Trigonal Pb3Zn3S2Se4 from first principles

This crystal was built from Hg3Zn3S2Se4 (P3m1; itself made from ZnSe by substitution) by replacing Hg by Pb.

We optimised the atoms and lattice with plane-wave PBEsol in VASP, keeping the symmetry. For comparison we relaxed it with the hybrid HSE06 (VASP) and the machine-learned potential PET-MAD-S 1.6.

Computing times, on virtual CPUs of a shared Intel Xeon server
Method | k-points | One run
PBEsol (VASP) | 7×7×1 | not given
TASK (GPAW) | 7×7×1 | 7.5 min on 4 CPUs
SCAN0 (VASP) | 4×4×1 | not given
HSE06 (VASP) | 4×4×1 | not given
PET-MAD-S 1.6 | n/a | under 1 s on 1 CPU
One run is the wall time to compute the 12-atom cell from scratch, at fixed geometry with those k-points, plus any analysis of its bands, orbitals and charges, which differs between methods. Semilocal runs correct the energies, forces and stresses of HSE06 (VASP) for a coarse k-mesh, and a single run's time leaves them out.

A machine-learned potential finds that this structure, once disturbed, distorts and gains at least 60 meV per atom. Spin-orbit coupling is left out of the properties listed below, though the crystal holds Pb. The formation energy's elemental references include the S8 molecule. The HSE06 k-mesh is coarse, which can put its gap about 0.1 eV off.

Property | Method and value
Band gap (eV) | PBEsol gives 0.53, HSE06 gives 1.09
Formation energy (eV/atom) | PBEsol gives −0.467, HSE06 gives −0.601, PET-MAD-S 1.6 gives −0.654
Volume per atom (Å³) | PBEsol gives 27.82, HSE06 gives 28.91, PET-MAD-S 1.6 gives 28.63
Harmonic-mean electron mass (m_e) | PBEsol gives 0.751

In PBEsol the gap is indirect; the valence edge is mainly Se p and S p. SCAN0 typically makes a semiconductor's gap 0.7 eV too wide. The hybrid SCAN0 in the program VASP disagrees on the band gap, giving 1.71 eV.

At 0 K, PBEsol finds it unstable, with imaginary vibration at the zone centre (down to 26i cm⁻¹).

The crystal is trigonal (P3m1). Its primitive cell in POSCAR format:
Pb3Zn3S2Se4
1.0
4.0625 0 0
-2.0313 3.5183 0
0 0 23.3579
S Zn Se Pb
2 3 4 3
Direct
0.3333 0.6667 0.4102
0.3333 0.6667 0.802
0.3333 0.6667 0.0322
0.6667 0.3333 0.1699
0.3333 0.6667 0.3081
0.3333 0.6667 0.1399
0.6667 0.3333 0.278
0.6667 0.3333 0.6041
0.6667 0.3333 0.0004
0.6667 0.3333 0.4699
0.3333 0.6667 0.6722
0.6667 0.3333 0.863